Computed properties of ZrTaV6 (Amm2)

ZrTaV6 was modelled from ZrTaNb6 (Amm2) by replacing Nb by V.

How was it computed?
The DFT code relaxed the cell in r2SCAN, with the DFT code's soft PAW datasets, plane waves to 500 eV, Gaussian smearing of 0.1 eV. A copy was also relaxed with the hybrid HSE06, PBEsol and the machine-learned potential MACE-MPA-0.

Computing times, on virtual CPUs of a shared AMD EPYC server
Method | k-points | One run
r2SCAN | 8×7×7 | 79 s on 1 CPU
PBEsol | 8×7×7 | 52 s on 1 CPU
r2SCAN+SOC | 8×7×7 | 1.8 min on 2 CPUs
HSE06 | 7×6×6 | 2.2 min on 4 CPUs
HSEsol | 7×6×6 | 1.8 min on 4 CPUs
MACE-MPA-0 | n/a | under 1 s on 1 CPU
One run is the wall time to compute the 8-atom cell from scratch, at fixed geometry with those k-points, plus any analysis of its bands, orbitals and charges, which differs between methods.

HSE06 tends to make a metal's bands too wide and its moments too large, so a GGA is often nearer to measurement. The density of states is a broadened average over interpolated bands, and can be 20% or more from the value at the Fermi level itself.

Where are the atoms?
data_ZrTaV6
_symmetry_space_group_name_H-M 'Amm2'
_symmetry_Int_Tables_number 38
_cell_length_a 4.318
_cell_length_b 6.3
_cell_length_c 8.874
_cell_angle_alpha 90
_cell_angle_beta 90
_cell_angle_gamma 90
loop_
_atom_site_label
_atom_site_fract_x
_atom_site_fract_y
_atom_site_fract_z
Zr1 0 0 0.0068
V1 0 0 0.5022
V2 0.5 0 0.2583
V3 0 0.2354 0.2632
V4 0.5 0.2182 0.4952
Ta1 0.5 0 0.7538

What does the calculation predict?
Method | Formation energy (eV/atom) | Volume per atom (Å³) | Bulk modulus (GPa) | Density of states at E_F (states/eV per atom)
r2SCAN | 0.126 | 15.09 | n/a | 1.50
HSE06 | 0.117 | 15.11 | n/a | 0.83
PBEsol | 0.116 | 14.68 | n/a | 1.58
MACE-MPA-0 | 0.109 | 15.24 | 132 | n/a

It has no band gap in r2SCAN, and the states at the Fermi level are mainly V d. It has none in HSE06 or HSEsol either.

What is known of its stability?
At 0 K, r2SCAN finds a vibration that is very soft or unstable. In r2SCAN it is unstable against its elements.